Relaxed structures: LiVCoAl

Biaxial strain was applied to LiVCoAl in the (001) plane. Positive strain is tensile. The atoms and the rest of the lattice relaxed, so that the only stress is the imposed one.

LiVCoAl (F-43m), relaxed in vdW-DF-cx (VASP):
{"group": "F-43m", "cell": {"a": 5.728}, "sites": [["Al", "4d", 0.25, 0.25, 0.75], ["Co", "4b", 0, 0, 0.5], ["Li", "4a", 0, 0, 0], ["V", "4c", 0.25, 0.25, 0.25]]}

LiVCoAl (F-43m), relaxed in B1WC (VASP):
{"group": "F-43m", "cell": {"a": 5.667}, "sites": [["Al", "4d", 0.25, 0.25, 0.75], ["Co", "4b", 0, 0, 0.5], ["Li", "4a", 0, 0, 0], ["V", "4c", 0.25, 0.25, 0.25]]}

LiVCoAl (F-43m), -2.4% biaxial strain in the (001) plane, relaxed in HSE06 (our DFT code):
{"group": "I-4m2", "cell": {"a": 3.926, "c": 5.797}, "sites": [["Al", "2c", 0, 0.5, 0.25], ["Co", "2b", 0, 0, 0.5], ["Li", "2a", 0, 0, 0], ["V", "2d", 0, 0.5, 0.75]]}

LiVCoAl (F-43m), -2.4% biaxial strain in the (001) plane, relaxed in PBEsol (our DFT code):
{"group": "I-4m2", "cell": {"a": 3.938, "c": 5.82}, "sites": [["Al", "2c", 0, 0.5, 0.25], ["Co", "2b", 0, 0, 0.5], ["Li", "2a", 0, 0, 0], ["V", "2d", 0, 0.5, 0.75]]}

LiVCoAl (F-43m), -2.4% biaxial strain in the (001) plane, relaxed in r2SCAN (our DFT code):
{"group": "I-4m2", "cell": {"a": 3.95, "c": 5.835}, "sites": [["Al", "2c", 0, 0.5, 0.25], ["Co", "2b", 0, 0, 0.5], ["Li", "2a", 0, 0, 0], ["V", "2d", 0, 0.5, 0.75]]}

LiVCoAl (F-43m), -2.4% biaxial strain in the (001) plane, relaxed in vdW-DF-cx (VASP):
{"group": "I-4m2", "cell": {"a": 3.953, "c": 5.843}, "sites": [["Al", "2c", 0, 0.5, 0.25], ["Co", "2b", 0, 0, 0.5], ["Li", "2a", 0, 0, 0], ["V", "2d", 0, 0.5, 0.75]]}

LiVCoAl (F-43m), -2.4% biaxial strain in the (001) plane, relaxed in B1WC (VASP):
{"group": "I-4m2", "cell": {"a": 3.911, "c": 5.777}, "sites": [["Al", "2c", 0, 0.5, 0.25], ["Co", "2b", 0, 0, 0.5], ["Li", "2a", 0, 0, 0], ["V", "2d", 0, 0.5, 0.75]]}

LiVCoAl (F-43m), -1.2% biaxial strain in the (001) plane, relaxed in HSE06 (our DFT code):
{"group": "I-4m2", "cell": {"a": 3.974, "c": 5.74}, "sites": [["Al", "2c", 0, 0.5, 0.25], ["Co", "2b", 0, 0, 0.5], ["Li", "2a", 0, 0, 0], ["V", "2d", 0, 0.5, 0.75]]}

LiVCoAl (F-43m), -1.2% biaxial strain in the (001) plane, relaxed in PBEsol (our DFT code):
{"group": "I-4m2", "cell": {"a": 3.986, "c": 5.76}, "sites": [["Al", "2c", 0, 0.5, 0.25], ["Co", "2b", 0, 0, 0.5], ["Li", "2a", 0, 0, 0], ["V", "2d", 0, 0.5, 0.75]]}

LiVCoAl (F-43m), -1.2% biaxial strain in the (001) plane, relaxed in r2SCAN (our DFT code):
{"group": "I-4m2", "cell": {"a": 3.999, "c": 5.777}, "sites": [["Al", "2c", 0, 0.5, 0.25], ["Co", "2b", 0, 0, 0.5], ["Li", "2a", 0, 0, 0], ["V", "2d", 0, 0.5, 0.75]]}

LiVCoAl (F-43m), -1.2% biaxial strain in the (001) plane, relaxed in vdW-DF-cx (VASP):
{"group": "I-4m2", "cell": {"a": 4.002, "c": 5.783}, "sites": [["Al", "2c", 0, 0.5, 0.25], ["Co", "2b", 0, 0, 0.5], ["Li", "2a", 0, 0, 0], ["V", "2d", 0, 0.5, 0.75]]}

LiVCoAl (F-43m), -1.2% biaxial strain in the (001) plane, relaxed in B1WC (VASP):
{"group": "I-4m2", "cell": {"a": 3.959, "c": 5.719}, "sites": [["Al", "2c", 0, 0.5, 0.25], ["Co", "2b", 0, 0, 0.5], ["Li", "2a", 0, 0, 0], ["V", "2d", 0, 0.5, 0.75]]}

LiVCoAl (F-43m), +1.2% biaxial strain in the (001) plane, relaxed in HSE06 (our DFT code):
{"group": "I-4m2", "cell": {"a": 4.071, "c": 5.641}, "sites": [["Al", "2d", 0, 0.5, 0.75], ["Co", "2b", 0, 0, 0.5], ["Li", "2a", 0, 0, 0], ["V", "2c", 0, 0.5, 0.25]]}

LiVCoAl (F-43m), +1.2% biaxial strain in the (001) plane, relaxed in PBEsol (our DFT code):
{"group": "I-4m2", "cell": {"a": 4.083, "c": 5.656}, "sites": [["Al", "2d", 0, 0.5, 0.75], ["Co", "2b", 0, 0, 0.5], ["Li", "2a", 0, 0, 0], ["V", "2c", 0, 0.5, 0.25]]}

LiVCoAl (F-43m), +1.2% biaxial strain in the (001) plane, relaxed in r2SCAN (our DFT code):
{"group": "I-4m2", "cell": {"a": 4.096, "c": 5.676}, "sites": [["Al", "2d", 0, 0.5, 0.75], ["Co", "2b", 0, 0, 0.5], ["Li", "2a", 0, 0, 0], ["V", "2c", 0, 0.5, 0.25]]}

LiVCoAl (F-43m), +1.2% biaxial strain in the (001) plane, relaxed in vdW-DF-cx (VASP):
{"group": "I-4m2", "cell": {"a": 4.099, "c": 5.678}, "sites": [["Al", "2d", 0, 0.5, 0.75], ["Co", "2b", 0, 0, 0.5], ["Li", "2a", 0, 0, 0], ["V", "2c", 0, 0.5, 0.25]]}

LiVCoAl (F-43m), +1.2% biaxial strain in the (001) plane, relaxed in B1WC (VASP):
{"group": "I-4m2", "cell": {"a": 4.055, "c": 5.619}, "sites": [["Al", "2d", 0, 0.5, 0.75], ["Co", "2b", 0, 0, 0.5], ["Li", "2a", 0, 0, 0], ["V", "2c", 0, 0.5, 0.25]]}

LiVCoAl (F-43m), +2.4% biaxial strain in the (001) plane, relaxed in HSE06 (our DFT code):
{"group": "I-4m2", "cell": {"a": 4.119, "c": 5.598}, "sites": [["Al", "2d", 0, 0.5, 0.75], ["Co", "2b", 0, 0, 0.5], ["Li", "2a", 0, 0, 0], ["V", "2c", 0, 0.5, 0.25]]}

LiVCoAl (F-43m), +2.4% biaxial strain in the (001) plane, relaxed in PBEsol (our DFT code):
{"group": "I-4m2", "cell": {"a": 4.131, "c": 5.61}, "sites": [["Al", "2d", 0, 0.5, 0.75], ["Co", "2b", 0, 0, 0.5], ["Li", "2a", 0, 0, 0], ["V", "2c", 0, 0.5, 0.25]]}

LiVCoAl (F-43m), +2.4% biaxial strain in the (001) plane, relaxed in r2SCAN (our DFT code):
{"group": "I-4m2", "cell": {"a": 4.145, "c": 5.631}, "sites": [["Al", "2d", 0, 0.5, 0.75], ["Co", "2b", 0, 0, 0.5], ["Li", "2a", 0, 0, 0], ["V", "2c", 0, 0.5, 0.25]]}

LiVCoAl (F-43m), +2.4% biaxial strain in the (001) plane, relaxed in vdW-DF-cx (VASP):
{"group": "I-4m2", "cell": {"a": 4.148, "c": 5.632}, "sites": [["Al", "2d", 0, 0.5, 0.75], ["Co", "2b", 0, 0, 0.5], ["Li", "2a", 0, 0, 0], ["V", "2c", 0, 0.5, 0.25]]}

LiVCoAl (F-43m), +2.4% biaxial strain in the (001) plane, relaxed in B1WC (VASP):
{"group": "I-4m2", "cell": {"a": 4.103, "c": 5.575}, "sites": [["Al", "2d", 0, 0.5, 0.75], ["Co", "2b", 0, 0, 0.5], ["Li", "2a", 0, 0, 0], ["V", "2c", 0, 0.5, 0.25]]}

LiVCoAl (F-43m), +2.4% biaxial strain in the (001) plane, other dimensions held, relaxed in HSE06 (our DFT code):
{"group": "I-4m2", "cell": {"a": 4.119, "c": 5.688}, "sites": [["Al", "2d", 0, 0.5, 0.75], ["Co", "2b", 0, 0, 0.5], ["Li", "2a", 0, 0, 0], ["V", "2c", 0, 0.5, 0.25]]}

LiVCoAl (F-43m), +2.4% biaxial strain in the (001) plane, other dimensions held, relaxed in PBEsol (our DFT code):
{"group": "I-4m2", "cell": {"a": 4.131, "c": 5.706}, "sites": [["Al", "2d", 0, 0.5, 0.75], ["Co", "2b", 0, 0, 0.5], ["Li", "2a", 0, 0, 0], ["V", "2c", 0, 0.5, 0.25]]}

LiVCoAl (F-43m), +2.4% biaxial strain in the (001) plane, other dimensions held, relaxed in r2SCAN (our DFT code):
{"group": "I-4m2", "cell": {"a": 4.145, "c": 5.724}, "sites": [["Al", "2d", 0, 0.5, 0.75], ["Co", "2b", 0, 0, 0.5], ["Li", "2a", 0, 0, 0], ["V", "2c", 0, 0.5, 0.25]]}

LiVCoAl (F-43m), +2.4% biaxial strain in the (001) plane, other dimensions held, relaxed in vdW-DF-cx (VASP):
{"group": "I-4m2", "cell": {"a": 4.148, "c": 5.728}, "sites": [["Al", "2d", 0, 0.5, 0.75], ["Co", "2b", 0, 0, 0.5], ["Li", "2a", 0, 0, 0], ["V", "2c", 0, 0.5, 0.25]]}

LiVCoAl (F-43m), +2.4% biaxial strain in the (001) plane, other dimensions held, relaxed in B1WC (VASP):
{"group": "I-4m2", "cell": {"a": 4.103, "c": 5.667}, "sites": [["Al", "2d", 0, 0.5, 0.75], ["Co", "2b", 0, 0, 0.5], ["Li", "2a", 0, 0, 0], ["V", "2c", 0, 0.5, 0.25]]}
